Relaxed structures: AlAs

Biaxial strain was applied to AlAs in the (001) plane. Positive strain is tensile. The atoms and the rest of the lattice relaxed, so that the only stress is the imposed one.

AlAs (F-43m), -0.75% biaxial strain in the (001) plane, relaxed in PBE (VASP):
{"group": "I-4m2", "cell": {"a": 4.023, "c": 5.773}, "sites": [["Al", "2a", 0, 0, 0], ["As", "2c", 0, 0.5, 0.25]]}

AlAs (F-43m), +0.75% biaxial strain in the (001) plane, relaxed in PBE (VASP):
{"group": "I-4m2", "cell": {"a": 4.084, "c": 5.691}, "sites": [["Al", "2a", 0, 0, 0], ["As", "2d", 0, 0.5, 0.75]]}

AlAs (F-43m), +1.5% biaxial strain in the (001) plane, relaxed in PBE (VASP):
{"group": "I-4m2", "cell": {"a": 4.114, "c": 5.65}, "sites": [["Al", "2a", 0, 0, 0], ["As", "2d", 0, 0.5, 0.75]]}

AlAs (F-43m), +1.5% biaxial strain in the (001) plane, other dimensions held, relaxed in PBE (VASP):
{"group": "I-4m2", "cell": {"a": 4.114, "c": 5.732}, "sites": [["Al", "2a", 0, 0, 0], ["As", "2d", 0, 0.5, 0.75]]}
